EuPt (P63/mmc)

This crystal was built from BaPt (P63/mmc) by replacing Ba by Eu.

How was it computed?
The geometry is from PBEsol (our DFT code, 420 eV cutoff) under symmetry constraints. Single-point runs followed with PBEsol+U+SOC (VASP; U = 6 eV on Eu f). Values from the hybrid HSE06 (our DFT code) follow a separate relaxation.

Computing times, on virtual CPUs of a shared AMD EPYC server
Method | k-points | One run
PBEsol (our DFT code) | 9×9×8 | 40 s on 1 CPU
PBEsol+U+SOC (VASP) | 9×9×8 | not given
r2SCAN (our DFT code) | 9×9×8 | 42 s on 1 CPU
HISS (our DFT code) | 9×9×8 | 61 s on 16 CPUs
HSE06 (our DFT code) | 9×9×8 | 61 s on 16 CPUs
One run is the wall time to compute the 4-atom cell from scratch, at fixed geometry with those k-points, plus any analysis of its bands, orbitals and charges, which differs between methods.

PBEsol: Without U the 4f levels lie too near the Fermi level. HSE06: An open 4f shell can settle in one of several states, which need not be the lowest. PBEsol+U+SOC: An open 4f shell can settle in one of several states; the spins' axis needn't be the easy one; the orbital moments and any gap depend on which of an open shell's states the run finds, which needn't be the lowest. HSE06 tends to make a metal's bands too wide and its moments too large, so a GGA is often nearer to measurement. The density of states is a broadened average over interpolated bands, and can be 20% or more from the value at the Fermi level itself. Bulk EuPt was computed with parallel spins. At its relaxed geometry under PBEsol, the lower of two antiparallel starts ends within 15 meV per magnetic atom, so the true order is left open.

Where are the atoms?
Hexagonal, P63/mmc (No. 194), with a = 4.568 Å, c = 5.441 Å
Eu 2c (1/3, 2/3, 1/4)
Pt 2a (0, 0, 0)

What is known of its stability?
At 0 K, PBEsol finds no imaginary vibration at the zone centre.

What does the calculation predict?
Property | PBEsol | HSE06 | PBEsol+U+SOC
Formation energy (eV/atom) | −0.928 | −0.946 | n/a
Spin moment per atom (μB) | 3.44 | 3.55 | 3.52
Volume per atom (Å³) | 24.58 | 26.71 | n/a
Bulk modulus (GPa) | 80 | 62 | n/a
Density of states at E_F (states/eV per atom) | 4.14 | 0.28 | 0.40
Shear modulus (GPa) | 29 | 27 | n/a

It has no band gap in PBEsol, and the states at the Fermi level are mainly Eu f. It has none in HISS or HSE06 either.